Relaxed structures: Ge2CO6

Hydrostatic pressure was applied to Ge2CO6. The atoms and the lattice relaxed at each pressure.

Ge2CO6 (C222), at 2.5 GPa, relaxed in PBE:
{"group": "C222", "cell": {"a": 5.005, "b": 8.547, "c": 5.523}, "sites": [["C", "2c", 0, 0.5, 0.5], ["Ge", "4k", 0.25, 0.25, 0.8172], ["O", "4g", 0, 0.1704, 0], ["O", "8l", 0.1756, 0.4147, 0.6424]]}

Ge2CO6 (C222), at 5 GPa, relaxed in PBE:
{"group": "C222", "cell": {"a": 4.918, "b": 8.506, "c": 5.527}, "sites": [["C", "2c", 0, 0.5, 0.5], ["Ge", "4k", 0.25, 0.25, 0.8167], ["O", "4g", 0, 0.1676, 0], ["O", "8l", 0.1785, 0.4148, 0.6416]]}

Ge2CO6 (C222), at 7.5 GPa, relaxed in PBE:
{"group": "C222", "cell": {"a": 4.816, "b": 8.467, "c": 5.549}, "sites": [["C", "2c", 0, 0.5, 0.5], ["Ge", "4k", 0.25, 0.25, 0.8158], ["O", "4g", 0, 0.1649, 0], ["O", "8l", 0.1821, 0.4149, 0.6404]]}
